Crystal record: Nb2WMo (P4/mmm)

The starting structure is a calculated one from the Alexandria database (agm001146194).

How was it computed?
Our DFT code relaxed the cell in r2SCAN, with our DFT code's soft PAW datasets, plane waves to 500 eV, Gaussian smearing of 0.1 eV. A copy was also relaxed with PBEsol (our DFT code).

Computing times, on virtual CPUs of a shared AMD EPYC server
Method | k-points | One run
r2SCAN (our DFT code) | 11×11×6 | 24 s on 1 CPU
PBEsol (our DFT code) | 11×11×6 | 14 s on 1 CPU
mBEEF (VASP) | 11×11×6 | not given
r2SCAN+SOC (VASP) | 11×11×6 | not given
HSE06 (our DFT code) | 9×9×5 | 32 s on 2 CPUs
RPA@r2SCAN (VASP) | n/a | not given
One run is the wall time to compute the 4-atom cell from scratch, at fixed geometry with those k-points, plus any analysis of its bands, orbitals and charges, which differs between methods. The RPA's time for a cell covers about twenty starts of its program, on the primitive cell and several k-meshes, which count as one run.

The plasma energy is the unscreened one, from the bands' slopes on the Fermi surface, which was sampled on a fine grid of its own, and not on the k-mesh. It is not the plasmon's energy, which is shifted by transitions between bands. Among metals that have been measured, Drude fits to optical data mostly come within 10% of such values for simple and noble metals. They are up to about 40% lower for transition metals and their compounds, and lower still for strongly correlated ones. The mean over directions is a root mean square. Spin-orbit coupling can matter with W: in tests on metals with 5d elements, it lowered the plasma energy by 5% typically and 17% at most. The resistivity is only the part that phonons cause in a perfect, ordered crystal, by the Boltzmann equation with harmonic phonons and no thermal expansion. In tests, half of 74 compounds measured 1.1 to 2 times r2SCAN's value, or 1.2 to 2.1 times PBEsol's, in part from their defects. A quarter measured more, carbides often several times as much, and a few about a third less than was computed. Spin-orbit coupling is left out, and can matter with W: in tests with Ta, W, Re, Ir and Pt, leaving it out put the resistivity 4 to 36% low. The mean over directions is the inverse of the mean conductivity, and is near a polycrystal's value.

Where are the atoms?
The crystal is tetragonal (P4/mmm). Its primitive cell in POSCAR format:
Nb2WMo
1.0
3.2204 0 0
0 3.2204 0
0 0 6.4613
Nb Mo W
2 1 1
Direct
0 0 0.2511
0 0 0.7489
0.5 0.5 0.5
0.5 0.5 0

What does the calculation predict?
Property | Method and value
Formation energy (eV/atom) | r2SCAN gives −0.086, PBEsol gives −0.088
Volume per atom (Å³) | r2SCAN gives 16.75, PBEsol gives 16.40
Resistivity from phonons at 300 K (mean over directions), in μΩ cm | r2SCAN gives 4.7, PBEsol gives 4.4
Drude plasma energy (mean over directions), in eV | r2SCAN gives 7.97, PBEsol gives 8.12

It has no band gap in r2SCAN, and the states at the Fermi level are mainly Nb d, W d and Mo d. It has none in HSE06 either.

What is known of its stability?
At 0 K, r2SCAN finds no imaginary vibration in a supercell of 128 atoms. The RPA's numerical error is about 5 meV per atom in a crystal with a clear gap and 15 in one without, or at times three times that, so it doesn't resolve smaller differences. In RPA@r2SCAN (VASP), at the r2SCAN geometry, this crystal's formation energy from the elements is −0.071 eV/atom.